Relaxed structures: In4PAs3

One point defect at a time was put into In4PAs3: P-on-As antisite (site 1 of 3); As vacancy (site 2 of 3); In vacancy (site 4 of 4). The perfect cell has 32 atoms. Its lattice was held, and the atoms relaxed.

A neutral P-on-As antisite (site 1 of 3) in In4PAs3 (R3m), 32-atom cell, relaxed in PBE (GPAW):
{"group": "R3m", "cell": {"a": 8.653, "c": 42.354}, "sites": [["As", "3a", 0, 0, 0.5013], ["As", "3a", 0, 0, 0.75], ["As", "9b", 0.0001, 0.5, 0.5012], ["As", "9b", 0.0018, 0.5009, 0.7497], ["As", "9b", 0.1669, 0.3338, 0.3323], ["In", "3a", 0, 0, 0.0601], ["In", "3a", 0, 0, 0.3109], ["In", "3a", 0, 0, 0.5648], ["In", "3a", 0, 0, 0.813], ["In", "9b", 0.0005, 0.5002, 0.8129], ["In", "9b", 0.0005, 0.5003, 0.0619], ["In", "9b", 0.1667, 0.3333, 0.8977], ["In", "9b", 0.1698, 0.3396, 0.6446], ["P", "3a", 0, 0, 0.2499], ["P", "3a", 0, 0, 0.9987], ["P", "9b", 0.1672, 0.3344, 0.5835]]}

A neutral As vacancy (site 2 of 3) in In4PAs3 (R3m), 32-atom cell, relaxed in PBE (GPAW):
{"group": "R3m", "cell": {"a": 8.653, "c": 42.354}, "sites": [["As", "3a", 0, 0, 0.501], ["As", "3a", 0, 0, 0.9991], ["As", "9b", 0.0018, 0.5009, 0.7513], ["As", "9b", 0.0128, 0.5064, 0.4997], ["As", "9b", 0.1679, 0.3358, 0.3336], ["In", "3a", 0, 0, 0.062], ["In", "3a", 0, 0, 0.3113], ["In", "3a", 0, 0, 0.5639], ["In", "3a", 0, 0, 0.8018], ["In", "9b", 0.0002, 0.5001, 0.3109], ["In", "9b", 0.0031, 0.5016, 0.5635], ["In", "9b", 0.0048, 0.5024, 0.8146], ["In", "9b", 0.1687, 0.3375, 0.3972], ["P", "3a", 0, 0, 0.2489], ["P", "9b", 0.0004, 0.5002, 0.2499]]}

A neutral In vacancy (site 4 of 4) in In4PAs3 (R3m), 32-atom cell, spin-polarized, relaxed in PBE (GPAW):
{"group": "R3m", "cell": {"a": 8.653, "c": 42.354}, "sites": [["As", "3a", 0, 0, 0.5016], ["As", "3a", 0, 0, 0.749], ["As", "3a", 0, 0, 0.9983], ["As", "9b", 0.0301, 0.515, 0.9966], ["As", "9b", 0.167, 0.334, 0.8352], ["As", "9b", 0.1673, 0.3346, 0.0831], ["In", "3a", 0, 0, 0.0613], ["In", "3a", 0, 0, 0.5652], ["In", "3a", 0, 0, 0.8128], ["In", "9b", 0.0014, 0.5007, 0.0592], ["In", "9b", 0.0084, 0.5042, 0.312], ["In", "9b", 0.1667, 0.3334, 0.1464], ["In", "9b", 0.1704, 0.3409, 0.8995], ["P", "3a", 0, 0, 0.2541], ["P", "9b", 0.167, 0.3341, 0.5838]]}
